Trigonal CdZrO3 from first principles

This crystal was modelled from CdSnO3 (R-3) by replacing Sn by Zr.

Structure relaxed by PBEsol in a DFT program. Also run on that structure: the hybrid HSE06. Relaxed separately: the machine-learned potential PET-OMAD-S and r2SCAN.

Computing times, on virtual CPUs of a shared Intel Xeon (Granite Rapids) server
Method | k-points | One run
PBEsol | 7×7×7 | 75 s on 1 CPU
r2SCAN | 7×7×7 | 55 s on 1 CPU
HSE06 | 4×4×4 | 57 s on 4 CPUs
PET-OMAD-S | n/a | under 1 s on 1 CPU
One run is the wall time to compute the 10-atom cell from scratch, at fixed geometry with those k-points, plus any analysis of its bands, orbitals and charges, which differs between methods.

Property | Method and value
Band gap (eV) | PBEsol gives 3.16, HSE06 gives 4.85, r2SCAN gives 3.76
Formation energy (eV/atom) | PBEsol gives −2.497, r2SCAN gives −2.716
Volume per atom (Å³) | PBEsol gives 13.11, PET-OMAD-S gives 13.13, r2SCAN gives 13.28
Bulk modulus (GPa) | PBEsol gives 149, PET-OMAD-S gives 145
Harmonic-mean electron mass (m_e) | PBEsol gives 0.509, r2SCAN gives 0.541
Shear modulus (GPa) | PBEsol gives 45, PET-OMAD-S gives 44
Debye temperature from elasticity (K) | PBEsol gives 379, PET-OMAD-S gives 374

In PBEsol the gap is indirect; the valence edge is mainly O p; the conduction edge is mainly Cd s and O s.

At 0 K, PBEsol finds no imaginary vibration at the zone centre.

The crystal is trigonal (R-3). Its primitive cell in extended XYZ format, in Å:
10
Lattice="2.7674 1.5977 4.9408 -2.7674 1.5977 4.9408 0 -3.1955 4.9408" pbc="T T T"
O -2.058 0.108 8.553
O -1.122 -1.728 6.269
O -0.936 1.836 6.269
O 0.936 -1.836 8.553
O 1.122 1.728 8.553
O 2.058 -0.108 6.269
Cd 0 0 9.427
Cd 0 0 5.395
Zr 0 0 12.623
Zr 0 0 2.199

Zr has 6 O at 2.04 to 2.17 Å; Cd has 6 O at 2.24 to 2.43 Å.